Crystal record: RbLaV2O7 (P4/mmm)

The starting structure is that of RbLaTa2O7 (P4/mmm), with Ta replaced by V.

VASP relaxed the atoms and the lattice in PBE+U, with PBE PAW potentials (O, V_pv, Rb_sv, La), a 520 eV cutoff, Gaussian smearing of 0.05 eV, U = 3.25 eV on V d and 6×6×2 k-points along the computed cell's own vectors. r2SCAN was run once at that geometry, with no U, from the same starting spins. The spins are collinear and spin–orbit coupling is left out, so no moment has an orbital part. An atom's moment is the part within a sphere round it, so the atoms' moments needn't add up to the cell's.

Computing times, on virtual CPUs of a shared Intel Xeon server
Method | k-points | Work | Runs | Total CPU time
PBE+U (VASP) | 6×6×2 | 1 cell of 11 atoms, relaxed | 6 | 98 min
r2SCAN (VASP) | 6×6×2 | 1 cell of 11 atoms, fixed geometry | 1 | 20 min
A total includes any relaxation, mostly from another method's geometry, and further runs for band edges, spin states, other properties or references, whose cells and meshes can differ.

The PBE+U formation energy is against the pure elements, each relaxed by the same method but with no U on V. It includes the fitted corrections of Wang et al. (2021) that the Materials Project uses: −0.687 eV for each O and −1.700 eV for each V. In a test on known compounds, such values lay typically 0.05 eV per atom from measured enthalpies, and over 0.18 in one case of ten. It doesn't show whether the crystal is stable against other compounds.

The crystal is tetragonal (P4/mmm). Its 11-atom cell in JSON:
{"lattice_angstrom": [[3.7482, 0.0, 0.0], [0.0, 3.7482, 0.0], [0.0, 0.0, 10.8575]], "species": ["O", "O", "O", "O", "O", "O", "O", "V", "V", "Rb", "La"], "fractional": [[0.0, 0.0, 0.0], [0.0, 0.5, 0.1739], [0.5, 0.0, 0.1739], [0.0, 0.5, 0.8261], [0.5, 0.0, 0.8261], [0.0, 0.0, 0.3606], [0.0, 0.0, 0.6394], [0.0, 0.0, 0.2064], [0.0, 0.0, 0.7936], [0.5, 0.5, 0.5], [0.5, 0.5, 0.0]]}

Spin moments in μB, in the same order of atoms:
PBE+U: 0.00 0.00 0.00 0.00 0.00 0.00 0.00 0.00 0.00 0.00 0.00
r2SCAN: 0.00 0.00 0.00 0.00 0.00 0.00 0.00 0.00 0.00 0.00 0.00

Net spin moment of the 11-atom cell: PBE+U gives 0.00 μB, r2SCAN gives 0.00 μB
Formation energy: PBE+U gives −2.758 eV/atom
Volume: PBE+U gives 13.87 Å³ per atom

In PBE+U the state given has no atom with a moment of 0.1 μB or more, and a gap at the computed k-points. Its spins started with sizes of 3 μB on V. The crystal was first relaxed from a start with parallel spins, and two other patterns of signs were then tried at that geometry. Both ended with much the same moments as the first. An order that wasn't tried may lie lower. The relaxation kept the symmetry of the atoms and their starting spins. Any distortions of under 0.02 Å were then averaged out.